Tetragonal Cs2Na2Mg4AsP3 from first principles

This crystal was built from CsNaMg2P2 (P4mm) by replacing 25% of the P by As in an ordered pattern.

Our DFT code relaxed the cell in r2SCAN, with our DFT code's soft PAW datasets, plane waves to 500 eV, Gaussian smearing of 0.02 eV. That geometry also served for the hybrid HSE06 (VASP). A copy was also relaxed with PBEsol (our DFT code).

Computing times, on virtual CPUs of a shared AMD EPYC server
Method | k-points | One run
r2SCAN (our DFT code) | 4×4×4 | 63 s on 1 CPU
PBEsol (our DFT code) | 4×4×4 | 28 s on 1 CPU
SCAN+rVV10 (VASP) | 4×4×4 | not given
MS2 (GPAW) | 4×4×4 | not given
HSE06 (VASP) | 2×2×2 | not given
One run is the wall time to compute the 12-atom cell from scratch, at fixed geometry with those k-points, plus any analysis of its bands, orbitals and charges, which differs between methods.

The formation energy's elemental references include orthorhombic P.

Property | r2SCAN | HSE06 | PBEsol
Band gap (eV) | 1.49 | 1.70 | 1.06
Formation energy (eV/atom) | −0.757 | n/a | −0.614
Volume per atom (Å³) | 27.80 | n/a | 26.93
Mean static permittivity | 11.5 | n/a | n/a
Bulk modulus (GPa) | n/a | n/a | 23
Harmonic-mean electron mass (m_e) | 0.222 | n/a | 0.171

In r2SCAN the gap is indirect; the valence edge is mainly P p and As p; the conduction edge is mainly Cs s and Na s.

At 0 K, r2SCAN finds no imaginary vibration at the zone centre. Its r2SCAN energy of mixing from CsNaMg2P2 and CsNaMg2As2 in the P4mm structure is −4 meV/atom.

The crystal is tetragonal (I4mm). Its primitive cell in fractional coordinates:
a, b, c = 6.222, 6.222, 9.675 Å; α, β, γ = 108.76°, 108.76°, 90°
Na 0.1754 0.6754 0.3509
Na 0.6754 0.1754 0.3509
Mg 0.0574 0.0574 0.6188
Mg 0.5615 0.5615 0.6188
Mg 0.5615 0.0574 0.6188
Mg 0.0574 0.5615 0.6188
As 0.2151 0.2151 0.4302
P 0.7223 0.7223 0.4446
P 0.3872 0.8872 0.7744
P 0.8872 0.3872 0.7744
Cs 0.9965 0.9965 0.9931
Cs 0.4995 0.4995 0.9989